Relaxed structures from a DFT study of B on Zn's site in ZnInGaO4 (R3m)

They can include metastable forms and reference structures, such as a clean host or a free molecule. Learned potentials proposed many of the starting structures, and made any amorphous part.

A periodic cell (BGa9In9O36Zn8, charge +1), relaxed in r2SCAN:
63
Lattice="-4.966 -8.6013 0 4.966 -8.6013 0 -1.6553 -4.7785 8.5883" pbc="T T T"
Zn -1.724 -8.584 0.012
Zn 1.708 -8.575 0.022
Zn -3.325 -5.78 0.018
Zn 3.312 -5.791 0.022
Zn -1.623 -2.834 0.017
Zn 1.604 -2.814 0.012
O 3.696 -9.333 0.45
O 0 -15.736 0.45
O -1.66 -12.404 0.529
O 1.644 -12.419 0.541
O -0.018 -9.564 0.529
O -3.694 -9.337 0.463
O -1.637 -6.679 0.545
O 0 -3.845 0.545
O 1.627 -6.674 0.56
O -1.596 -14.358 2.36
O 1.612 -14.36 2.377
O -3.319 -11.417 2.401
O 3.31 -11.418 2.373
O -1.704 -8.619 2.399
O 1.705 -8.641 2.361
Ga -1.65 -12.421 2.494
Ga 1.663 -12.429 2.517
Ga 0 -9.564 2.494
Ga -3.365 -9.525 2.534
Ga -1.662 -6.684 2.517
Ga 1.663 -6.694 2.507
O -0.004 -5.731 2.547
Ga -0.008 -3.82 2.516
Ga 0.005 -15.339 2.551
O 0.015 -11.477 2.571
Ga 3.355 -9.537 2.55
O -0.009 -17.197 2.784
O -3.279 -15.31 4.438
O -1.697 -12.455 4.441
O 0.006 -9.506 4.441
O -1.712 -18.21 4.5
O 0.016 -15.217 4.5
O 1.74 -12.473 4.496
O -5.015 -12.418 4.496
O -3.266 -9.583 4.492
O -1.685 -6.651 4.496
In -0.003 -17.201 5.471
In 0.003 -11.471 5.475
In 0.01 -5.74 5.539
In -1.652 -14.33 5.578
In -3.315 -11.468 5.574
In -1.657 -8.598 5.575
In 1.652 -8.607 5.578
In 1.651 -14.331 5.662
In 3.305 -11.467 5.662
O -1.647 -16.252 6.578
O -3.339 -13.393 6.623
O -0.002 -13.345 6.64
O -4.972 -10.499 6.635
O -1.63 -10.528 6.576
O 1.625 -10.528 6.64
O -3.324 -7.646 6.635
O -0.002 -7.614 6.623
O -1.653 -4.779 6.975
Zn -1.65 -16.251 8.535
Zn -1.654 -10.515 8.537
B -1.657 -4.777 8.534

A periodic cell (BGa25In25O100Zn24, charge +1), relaxed in r2SCAN:
175
Lattice="-8.2766 -4.7785 8.5883 0 9.557 8.5883 -8.2766 4.7785 -8.5883" pbc="T T T"
Ga -9.886 3.853 -6.054
Ga -6.674 3.854 -6.059
Ga -8.279 6.636 -6.054
O -8.281 4.781 -5.866
O -9.969 3.807 -4.106
O -6.595 3.808 -4.106
O -8.281 6.73 -4.106
In -13.245 1.914 -3.058
In -3.315 1.914 -3.058
In -8.28 4.781 -3.079
In -8.28 10.514 -3.058
In -9.938 1.916 -3.024
In -6.622 1.917 -3.027
In -11.59 4.777 -3.023
In -4.971 4.777 -3.026
In -9.932 7.649 -3.023
In -6.628 7.649 -3.024
O -11.608 2.859 -1.981
O -8.28 2.873 -1.99
O -4.952 2.859 -1.982
O -9.931 5.734 -1.991
O -6.628 5.735 -1.99
O -8.28 8.624 -1.982
Zn -13.327 0.01 -0.005
Zn -3.239 0.012 0.006
Zn -14.928 2.798 0.002
Zn -1.631 2.801 0.006
Zn -11.587 2.868 -0.017
Zn -8.279 2.868 -0.016
Zn -4.974 2.872 -0.018
Zn -9.934 5.735 -0.017
Zn -6.623 5.736 -0.016
Zn -8.277 8.601 -0.017
Zn -9.887 11.528 0.002
Zn -6.672 11.54 -0.005
O -13.244 1.911 0.537
O -9.937 1.903 0.539
O -6.621 1.903 0.541
O -3.319 1.916 0.54
O -11.599 4.782 0.537
O -8.278 4.78 0.546
O -4.959 4.783 0.541
O -9.941 7.655 0.537
O -6.616 7.655 0.539
O -8.275 10.515 0.537
O -13.304 -0.031 2.388
O -3.255 -0.034 2.377
O -14.959 2.834 2.379
O -1.598 2.836 2.376
O -9.933 11.538 2.378
O -6.624 11.538 2.388
Ga -11.605 -0.964 2.5
Ga -8.279 -0.959 2.522
Ga -4.956 -0.965 2.5
O -9.946 -0.012 2.486
O -6.613 -0.01 2.491
Ga -13.259 1.905 2.497
Ga -9.936 1.908 2.509
Ga -6.621 1.909 2.51
Ga -3.3 1.905 2.498
O -11.601 2.861 2.49
O -8.278 2.864 2.493
O -4.957 2.862 2.495
Ga -14.915 4.773 2.5
Ga -11.593 4.779 2.507
Ga -8.278 4.779 2.514
Ga -4.963 4.78 2.51
Ga -1.642 4.775 2.5
O -13.259 5.73 2.485
O -9.937 5.737 2.492
O -6.619 5.738 2.493
O -3.297 5.733 2.491
Ga -13.247 7.648 2.519
Ga -3.308 7.65 2.522
Ga -9.935 7.651 2.507
Ga -6.62 7.652 2.508
O -11.592 8.618 2.485
O -8.278 8.617 2.489
O -4.963 8.62 2.486
Ga -11.591 10.531 2.5
Ga -8.278 10.531 2.497
Ga -4.967 10.533 2.5
O -4.952 -0.944 4.45
O -13.274 1.898 4.432
O -3.284 1.896 4.43
O -14.902 4.762 4.45
O -1.658 4.761 4.45
O -11.575 10.525 4.45
O -8.281 10.546 4.432
O -8.281 -0.968 4.477
O -11.606 -0.945 4.451
O -9.94 1.908 4.456
O -6.621 1.909 4.457
O -11.595 4.779 4.456
O -8.28 4.78 4.463
O -4.964 4.78 4.457
O -13.252 7.651 4.472
O -9.936 7.653 4.456
O -6.622 7.654 4.456
O -3.302 7.656 4.477
O -4.984 10.524 4.451
In -9.937 0.002 5.533
In -6.624 0.002 5.529
In -11.592 2.868 5.519
In -8.281 2.868 5.532
In -4.967 2.868 5.517
In -13.244 5.735 5.531
In -9.935 5.736 5.532
In -6.625 5.738 5.532
In -3.314 5.736 5.529
In -11.588 8.603 5.531
In -8.279 8.605 5.519
In -4.97 8.604 5.533
In -8.278 -2.864 5.628
In -14.898 8.602 5.603
In -1.658 8.601 5.628
O -9.937 -1.908 6.625
O -6.62 -1.906 6.623
O -11.592 0.964 6.594
O -8.28 0.959 6.588
O -4.969 0.965 6.593
O -13.241 3.823 6.594
O -9.937 3.823 6.594
O -6.622 3.823 6.59
O -3.32 3.821 6.593
O -14.899 6.693 6.617
O -11.589 6.691 6.587
O -8.28 6.694 6.594
O -4.97 6.691 6.588
O -1.659 6.687 6.623
O -13.246 9.557 6.617
O -9.931 9.555 6.594
O -6.631 9.557 6.593
O -3.316 9.56 6.625
Zn -11.573 0.956 8.569
Zn -8.28 0.97 8.552
Zn -4.988 0.952 8.569
Zn -13.239 3.847 8.572
Zn -9.931 3.826 8.565
Zn -6.626 3.826 8.559
Zn -3.319 3.844 8.569
Zn -11.58 6.686 8.552
Zn -8.279 6.687 8.565
Zn -4.98 6.685 8.552
Zn -9.95 9.542 8.572
Zn -6.613 9.545 8.569
O -8.28 -3.314 9.014
O -15.288 8.827 9.017
O -1.27 8.829 9.013
O -9.909 -0.03 9.12
O -6.654 -0.036 9.119
O -11.587 2.873 9.137
O -8.277 2.871 9.142
O -4.973 2.871 9.136
O -9.935 5.736 9.141
O -6.624 5.732 9.142
O -13.266 5.785 9.119
O -3.296 5.78 9.119
O -11.642 8.597 9.119
O -8.28 8.598 9.138
O -4.927 8.597 9.12
O -8.278 0.98 11.113
Ga -8.277 2.884 11.12
O -9.928 3.828 11.099
O -6.626 3.826 11.107
Ga -9.922 5.729 11.121
Ga -6.636 5.727 11.12
O -11.57 6.681 11.113
O -8.278 6.685 11.099
O -4.987 6.679 11.113
O -8.285 2.921 13.115
O -9.888 5.709 13.118
O -6.672 5.715 13.115
O -8.28 4.781 15.551
B -8.284 4.784 17.096

A periodic cell (BGa25In25O100Zn24, charge +1), relaxed in r2SCAN:
175
Lattice="-8.2766 -4.7785 8.5883 0 9.557 8.5883 -8.2766 4.7785 -8.5883" pbc="T T T"
Ga -6.604 3.815 -6.116
Ga -9.881 3.873 -5.993
O -8.26 4.771 -5.969
Ga -8.293 6.625 -5.992
O -9.953 3.824 -4.075
O -6.617 3.822 -4.123
O -8.287 6.71 -4.074
In -13.243 1.916 -3.054
In -6.627 1.916 -3.07
In -4.972 4.784 -3.07
In -8.28 10.513 -3.054
In -9.938 1.915 -2.992
In -3.319 1.918 -3.046
In -11.59 4.785 -2.993
In -8.266 4.774 -3.03
In -9.938 7.646 -2.993
In -6.627 7.651 -2.991
O -11.611 2.861 -1.966
O -8.272 2.865 -1.975
O -4.97 2.871 -1.993
O -9.93 5.734 -1.963
O -6.616 5.733 -1.974
O -8.282 8.627 -1.966
B -0.435 0.254 -0.271
Zn -3.342 0.04 -0.009
Zn -14.909 2.793 -0.005
Zn -11.596 2.86 0.005
Zn -8.28 2.869 -0.004
Zn -5.002 2.889 -0.03
Zn -1.704 2.878 -0.008
Zn -9.942 5.741 0.01
Zn -6.624 5.738 -0.004
Zn -8.273 8.614 0.005
Zn -9.87 11.519 -0.005
O -13.246 1.887 0.548
O -3.345 1.934 0.548
O -11.606 4.779 0.547
O -9.94 7.663 0.546
O -8.256 10.53 0.548
O -9.935 1.906 0.551
O -6.624 1.907 0.556
O -8.281 4.782 0.554
O -4.963 4.785 0.556
O -6.617 7.653 0.551
O -3.254 -0.029 2.395
O -14.987 2.808 2.351
O -1.601 2.835 2.395
O -9.922 11.578 2.351
Ga -11.579 -0.959 2.523
Ga -8.27 -0.953 2.526
Ga -4.96 -0.96 2.523
O -13.224 0.001 2.537
O -9.923 0 2.507
O -6.608 -0.002 2.507
Ga -13.255 1.899 2.511
Ga -9.936 1.912 2.52
Ga -6.622 1.913 2.523
Ga -3.305 1.909 2.513
O -11.602 2.866 2.494
O -8.279 2.869 2.504
O -4.96 2.864 2.517
Ga -14.923 4.76 2.502
Ga -11.596 4.779 2.516
Ga -8.281 4.782 2.522
Ga -4.967 4.779 2.523
Ga -1.648 4.778 2.523
O -13.268 5.725 2.482
O -9.941 5.741 2.492
O -6.623 5.737 2.505
O -3.302 5.725 2.507
Ga -13.244 7.648 2.519
Ga -6.624 7.65 2.52
Ga -3.309 7.64 2.527
Ga -9.936 7.655 2.516
O -11.59 8.63 2.481
O -8.281 8.616 2.493
O -4.961 8.595 2.508
Ga -11.58 10.546 2.5
Ga -8.27 10.532 2.511
Ga -4.957 10.509 2.524
O -6.611 11.454 2.537
O -3.286 1.898 4.449
O -14.907 4.743 4.447
O -11.559 10.54 4.446
O -11.575 -0.954 4.478
O -8.272 -0.946 4.482
O -4.946 -0.938 4.468
O -13.285 1.946 4.453
O -9.945 1.923 4.468
O -6.625 1.914 4.471
O -11.596 4.784 4.463
O -8.289 4.787 4.469
O -4.97 4.782 4.471
O -1.659 4.754 4.468
O -13.232 7.641 4.464
O -3.316 7.638 4.482
O -9.939 7.652 4.462
O -6.637 7.653 4.468
O -8.326 10.534 4.452
O -4.96 10.503 4.478
In -9.939 0.018 5.541
In -6.622 0.012 5.548
In -11.6 2.875 5.536
In -8.286 2.878 5.538
In -4.97 2.87 5.528
In -13.243 5.728 5.533
In -9.94 5.74 5.545
In -6.634 5.739 5.538
In -3.32 5.73 5.548
In -11.581 8.606 5.533
In -8.289 8.61 5.535
In -4.984 8.601 5.541
In -8.289 -2.832 5.581
In -14.871 8.587 5.575
In -1.691 8.597 5.581
O -9.943 -1.893 6.62
O -6.628 -1.909 6.621
O -11.604 0.967 6.597
O -8.283 0.968 6.6
O -4.974 0.97 6.612
O -13.242 3.836 6.615
O -9.942 3.828 6.604
O -6.627 3.827 6.599
O -3.326 3.824 6.611
O -14.9 6.69 6.594
O -11.595 6.696 6.599
O -8.284 6.697 6.604
O -4.978 6.691 6.6
O -1.66 6.697 6.621
O -13.242 9.561 6.594
O -9.942 9.552 6.614
O -6.638 9.567 6.597
O -3.331 9.559 6.62
Zn -11.588 0.96 8.568
Zn -8.28 0.979 8.561
Zn -4.993 0.953 8.588
Zn -13.232 3.834 8.589
Zn -9.932 3.828 8.571
Zn -6.627 3.828 8.562
Zn -3.32 3.85 8.587
Zn -14.885 6.742 8.58
Zn -11.583 6.689 8.568
Zn -8.28 6.688 8.571
Zn -4.984 6.685 8.561
Zn -13.28 9.522 8.58
Zn -9.936 9.545 8.588
Zn -6.624 9.557 8.568
O -8.397 -3.277 8.922
O -1.358 8.914 8.922
O -9.917 -0.005 9.14
O -6.662 -0.041 9.124
O -11.577 2.865 9.148
O -4.977 2.875 9.144
O -13.235 5.743 9.147
O -9.929 5.734 9.149
O -3.292 5.792 9.123
O -11.59 8.592 9.147
O -8.269 8.595 9.147
O -4.952 8.594 9.14
O -8.275 2.874 9.153
O -6.624 5.731 9.152
O -14.896 8.601 9.154
O -8.281 0.983 11.13
Ga -8.277 2.885 11.126
O -9.93 3.824 11.12
O -6.626 3.827 11.124
Ga -9.925 5.731 11.122
Ga -6.636 5.728 11.125
O -11.568 6.68 11.13
O -8.275 6.689 11.12
O -4.989 6.682 11.129
O -8.28 2.93 13.129
O -9.895 5.714 13.114
O -6.676 5.708 13.128
O -8.413 4.86 15.524

A periodic cell (BGa9In9O36Zn8, charge +1), relaxed in r2SCAN:
63
Lattice="-4.966 -8.6013 0 4.966 -8.6013 0 -1.6553 -4.7785 8.5883" pbc="T T T"
Zn 1.609 -8.556 0.005
Zn -3.302 -5.785 0.006
Zn 3.247 -5.724 0.004
Zn -1.611 -2.846 0.001
O -0.119 -15.704 0.365
O 3.606 -9.257 0.358
O -1.65 -12.424 0.543
O 1.663 -12.427 0.528
O -0.011 -9.56 0.544
O -1.639 -6.713 0.545
O 1.597 -6.66 0.549
O 0.021 -3.829 0.543
O -3.301 -9.571 0.6
O 1.581 -14.384 2.345
O -1.599 -14.38 2.377
O 3.313 -11.383 2.354
O 1.721 -8.633 2.372
Ga -1.648 -12.441 2.507
Ga 1.654 -12.425 2.497
O 0.01 -11.477 2.531
Ga -3.29 -9.574 2.495
Ga 0.017 -9.56 2.508
Ga -1.66 -6.691 2.51
Ga 1.655 -6.693 2.496
Ga -0.007 -3.822 2.513
O 0.024 -17.22 2.646
Ga -0.013 -15.366 2.573
O -3.317 -11.508 2.564
Ga 3.366 -9.513 2.581
O -1.627 -8.583 2.587
O -0.013 -5.73 2.554
O -3.278 -15.315 4.427
O -1.674 -18.175 4.506
O 0.004 -15.267 4.501
O -1.651 -12.472 4.454
O 1.727 -12.469 4.462
O -5.065 -12.43 4.506
O -3.3 -9.57 4.486
O 0.05 -9.544 4.456
O -1.702 -6.6 4.506
In 0.007 -17.208 5.547
In -3.319 -11.474 5.523
In 0.003 -11.472 5.495
In -1.655 -8.593 5.511
In 0.019 -5.748 5.499
In -1.659 -14.34 5.57
In 1.625 -14.331 5.622
In 3.292 -11.447 5.622
In 1.656 -8.599 5.581
O -1.657 -16.244 6.602
O -3.349 -13.387 6.576
O -0.015 -13.355 6.624
O -4.977 -10.519 6.636
O -1.649 -10.516 6.558
O 1.627 -10.518 6.626
O -3.311 -7.635 6.63
O -0.015 -7.611 6.578
O -1.803 -4.691 6.956
B 2.875 -13.13 8.347
Zn -1.688 -10.496 8.515
Zn -4.977 -16.187 8.572
Zn -1.654 -16.25 8.562
Zn -3.378 -13.409 8.561

A periodic cell (BGa9In9O36Zn8, charge +1), relaxed in HSE06:
63
Lattice="-4.966 -8.6013 0 4.966 -8.6013 0 -1.6553 -4.7785 8.5883" pbc="T T T"
Zn -1.731 -8.578 0
Zn 1.712 -8.573 0.014
Zn -3.322 -5.789 0.013
Zn 3.312 -5.796 0.015
Zn -1.615 -2.833 0.014
Zn 1.597 -2.813 0
O 0 -15.741 0.437
O -3.698 -9.335 0.446
O 3.699 -9.332 0.436
O -1.667 -12.408 0.532
O 1.653 -12.425 0.548
O -0.019 -9.556 0.532
O -1.639 -6.682 0.556
O 1.632 -6.677 0.568
O 0.001 -3.842 0.556
O -1.592 -14.359 2.377
O 1.61 -14.359 2.398
O -3.323 -11.414 2.418
O 3.309 -11.416 2.397
O -1.708 -8.618 2.417
O 1.708 -8.643 2.378
Ga -1.648 -12.419 2.491
Ga 1.659 -12.426 2.521
Ga 0 -9.566 2.491
Ga -3.365 -9.526 2.537
Ga -1.664 -6.683 2.523
Ga 1.665 -6.695 2.511
O -0.006 -5.731 2.548
Ga -0.01 -3.819 2.523
Ga 0.005 -15.342 2.554
O 0.015 -11.477 2.56
Ga 3.356 -9.535 2.554
O -0.006 -17.199 2.752
O -3.289 -15.304 4.439
O -1.689 -12.447 4.438
O 0.003 -9.517 4.438
O -1.693 -18.202 4.505
O 0.019 -15.238 4.505
O 1.731 -12.468 4.505
O -5.016 -12.424 4.504
O -3.283 -9.573 4.498
O -1.68 -6.648 4.504
In -0.004 -17.2 5.501
In 0.002 -11.469 5.488
In -1.652 -14.332 5.562
In -3.315 -11.469 5.564
In -1.657 -8.597 5.565
In 1.655 -8.606 5.562
In 0.007 -5.738 5.551
In 1.655 -14.329 5.662
In 3.305 -11.472 5.663
O -1.655 -16.246 6.578
O -3.329 -13.39 6.604
O -0.008 -13.35 6.624
O -4.968 -10.506 6.626
O -1.635 -10.524 6.575
O 1.627 -10.52 6.625
O -3.317 -7.646 6.627
O 0 -7.623 6.604
O -1.658 -4.776 6.968
Zn -1.65 -16.251 8.542
Zn -1.655 -10.514 8.545
B -1.66 -4.776 8.523

A periodic cell (BGa9In9O36Zn8, net moment 1 μB), relaxed in HSE06:
63
Lattice="-4.966 -8.6013 0 4.966 -8.6013 0 -1.6553 -4.7785 8.5883" pbc="T T T"
Zn -1.737 -8.576 0
Zn 1.715 -8.572 0.011
Zn -3.328 -5.787 0.011
Zn 3.319 -5.793 0.01
Zn -1.614 -2.822 0.012
Zn 1.597 -2.803 0.001
O -0.001 -15.744 0.432
O -3.707 -9.325 0.439
O 3.707 -9.321 0.431
O -1.669 -12.408 0.532
O 1.656 -12.421 0.542
O -0.017 -9.547 0.532
O -1.643 -6.678 0.552
O 1.636 -6.674 0.564
O -0.001 -3.835 0.552
O -1.593 -14.357 2.381
O 1.606 -14.356 2.397
O -3.325 -11.406 2.415
O 3.309 -11.407 2.394
O -1.712 -8.613 2.416
O 1.71 -8.636 2.38
Ga -1.648 -12.414 2.492
Ga 1.66 -12.421 2.519
O 0.015 -11.472 2.548
Ga -0.001 -9.56 2.492
Ga -3.367 -9.519 2.54
Ga -1.665 -6.677 2.524
Ga 1.664 -6.69 2.514
O -0.006 -5.726 2.535
Ga -0.011 -3.813 2.525
Ga 0.004 -15.337 2.559
Ga 3.357 -9.529 2.559
O -0.008 -17.193 2.739
O -3.289 -15.299 4.444
O -1.69 -12.442 4.439
O 0.003 -9.51 4.439
O -1.69 -18.194 4.511
O 0.018 -15.236 4.512
O 1.729 -12.461 4.504
O -5.015 -12.419 4.506
O -3.285 -9.567 4.501
O -1.68 -6.643 4.506
In -0.002 -17.196 5.513
In 0 -11.463 5.491
In -1.652 -14.326 5.566
In -3.313 -11.463 5.567
In -1.656 -8.594 5.567
In 1.653 -8.601 5.566
In 0.006 -5.733 5.561
In 1.658 -14.323 5.667
In 3.306 -11.469 5.667
O -1.654 -16.242 6.582
O -3.328 -13.385 6.608
O -0.007 -13.345 6.624
O -4.966 -10.502 6.628
O -1.633 -10.52 6.578
O 1.627 -10.516 6.625
O -3.315 -7.643 6.629
O 0.001 -7.62 6.608
O -1.657 -4.772 6.972
Zn -1.652 -16.244 8.542
B 3.303 -13.372 8.516
Zn -1.655 -10.51 8.546

A periodic cell (BGa9In9O36Zn8, charge +1), relaxed in DD-RSH-CAM:
63
Lattice="-4.966 -8.6013 0 4.966 -8.6013 0 -1.6553 -4.7785 8.5883" pbc="T T T"
Zn 1.71 -8.565 0.015
Zn -3.312 -5.795 0.014
Zn 3.306 -5.799 0.015
Zn -1.605 -2.838 0.015
O 0 -15.747 0.439
O -3.703 -9.331 0.446
O 3.704 -9.329 0.438
O -1.668 -12.41 0.544
O -0.018 -9.554 0.544
O 1.657 -12.427 0.555
O -1.638 -6.682 0.569
O 1.633 -6.678 0.579
O 0.002 -3.843 0.569
O -1.591 -14.362 2.385
O 1.608 -14.361 2.406
O -3.324 -11.411 2.424
O 3.309 -11.414 2.404
O -1.712 -8.618 2.423
O 1.711 -8.643 2.385
Ga -1.645 -12.419 2.494
Ga 1.657 -12.425 2.521
O 0.016 -11.477 2.543
Ga 0.001 -9.568 2.494
Ga -3.368 -9.524 2.546
Ga -1.665 -6.682 2.527
Ga 1.664 -6.695 2.514
O -0.007 -5.73 2.54
Ga -0.011 -3.819 2.527
Ga 0.005 -15.345 2.564
Ga 3.359 -9.534 2.564
O -0.006 -17.199 2.734
O -3.291 -15.303 4.438
O -1.683 -12.443 4.437
O 0.002 -9.523 4.437
O -1.684 -18.194 4.509
O 0.016 -15.25 4.509
O 1.727 -12.465 4.506
O -5.018 -12.43 4.507
O -3.291 -9.568 4.5
O -1.676 -6.643 4.507
In -0.003 -17.201 5.51
In -1.651 -14.332 5.549
In 0.002 -11.469 5.492
In 1.655 -8.607 5.549
In -3.316 -11.468 5.551
In -1.658 -8.597 5.551
In 0.011 -5.74 5.553
In 1.652 -14.329 5.653
In 3.304 -11.469 5.654
O -1.66 -16.243 6.57
O -3.324 -13.387 6.589
O -0.009 -13.353 6.612
O -4.967 -10.512 6.615
O -1.638 -10.522 6.567
O 1.628 -10.518 6.613
O -3.311 -7.644 6.616
O 0 -7.629 6.589
O -1.664 -4.773 6.975
Zn -1.651 -16.25 8.544
B -1.661 -4.776 8.53
Zn -3.384 -13.348 8.587
Zn -1.654 -10.514 8.552
Zn -0.066 -7.598 8.586

A periodic cell (BGa9In9O36Zn8, net moment 1 μB), relaxed in DD-RSH-CAM:
63
Lattice="-4.966 -8.6013 0 4.966 -8.6013 0 -1.6553 -4.7785 8.5883" pbc="T T T"
Zn -1.736 -8.57 0.002
Zn 1.715 -8.567 0.013
Zn -3.322 -5.79 0.013
Zn 3.315 -5.795 0.012
Zn -1.609 -2.824 0.014
Zn 1.592 -2.808 0.002
O -0.002 -15.75 0.439
O -3.712 -9.321 0.443
O 3.712 -9.318 0.437
O -1.67 -12.41 0.542
O -0.016 -9.545 0.542
O 1.658 -12.422 0.55
O -1.643 -6.677 0.563
O 1.637 -6.674 0.573
O -0.001 -3.835 0.564
O -1.593 -14.359 2.386
O 1.605 -14.357 2.402
O -3.326 -11.404 2.419
O 3.309 -11.405 2.399
O -1.714 -8.612 2.419
O 1.712 -8.636 2.385
Ga -1.647 -12.414 2.492
Ga 1.658 -12.421 2.519
O 0.015 -11.472 2.536
Ga 0 -9.561 2.492
Ga -3.37 -9.517 2.544
Ga -1.666 -6.677 2.528
Ga 1.663 -6.689 2.516
O -0.007 -5.725 2.53
Ga -0.012 -3.813 2.528
Ga 0.003 -15.34 2.564
Ga 3.359 -9.527 2.565
O -0.008 -17.193 2.734
O -3.29 -15.298 4.443
O -1.686 -12.44 4.435
O 0.004 -9.515 4.435
O -1.686 -18.189 4.511
O 0.016 -15.242 4.511
O 1.726 -12.459 4.504
O -5.015 -12.423 4.507
O -3.289 -9.565 4.499
O -1.677 -6.641 4.508
In 0 -17.197 5.515
In -0.002 -11.462 5.492
In -1.652 -14.325 5.558
In -3.311 -11.462 5.557
In -1.656 -8.596 5.557
In 1.652 -8.601 5.558
In 0.009 -5.735 5.562
In 1.657 -14.324 5.66
In 3.306 -11.468 5.66
O -1.655 -16.241 6.572
O -3.326 -13.382 6.596
O -0.007 -13.346 6.613
O -4.965 -10.506 6.618
O -1.635 -10.519 6.572
O 1.627 -10.516 6.613
O -3.311 -7.642 6.619
O 0 -7.624 6.596
O -1.66 -4.77 6.975
Zn -1.653 -16.244 8.545
B 3.302 -13.371 8.522
Zn -1.656 -10.509 8.552
